Relaxed structures: ScInAl2N4

One point defect at a time was put into ScInAl2N4: In-on-Al antisite (site 1 of 2); Al-on-In antisite. The perfect cell has 32 atoms. Its lattice was held, and the atoms relaxed.

A neutral In-on-Al antisite (site 1 of 2) in ScInAl2N4 (P2/m), 32-atom cell, relaxed in PBE (VASP):
{"group": "C2/m", "cell": {"a": 10.586, "b": 12.338, "c": 6.179, "beta": 124.83}, "sites": [["Al", "2b", 0, 0.5, 0], ["Al", "4g", 0, 0.2516, 0], ["Al", "8j", 0.2477, 0.373, 0.0016], ["In", "2a", 0, 0, 0], ["In", "2c", 0, 0, 0.5], ["In", "2d", 0, 0.5, 0.5], ["In", "4h", 0, 0.2543, 0.5], ["N", "4i", 0.2403, 0.5, 0.2299], ["N", "4i", 0.247, 0.5, 0.7636], ["N", "8j", 0.01, 0.3753, 0.7871], ["N", "8j", 0.0128, 0.1328, 0.7722], ["N", "8j", 0.2377, 0.2489, 0.2262], ["Sc", "8j", 0.2483, 0.374, 0.4952]]}

A neutral Al-on-In antisite in ScInAl2N4 (P2/m), 32-atom cell, relaxed in PBE (VASP):
{"group": "C2/m", "cell": {"a": 10.586, "b": 12.338, "c": 6.179, "beta": 124.83}, "sites": [["Al", "2a", 0, 0, 0], ["Al", "2b", 0, 0.5, 0], ["Al", "2c", 0, 0, 0.5], ["Al", "4g", 0, 0.2526, 0], ["Al", "8j", 0.2456, 0.123, 0.9926], ["In", "2d", 0, 0.5, 0.5], ["In", "4h", 0, 0.2504, 0.5], ["N", "4i", 0.2383, 0, 0.2232], ["N", "4i", 0.2423, 0, 0.7515], ["N", "8j", 0.0089, 0.1187, 0.7667], ["N", "8j", 0.0118, 0.3766, 0.7874], ["N", "8j", 0.2369, 0.2488, 0.2236], ["Sc", "8j", 0.2448, 0.124, 0.4957]]}
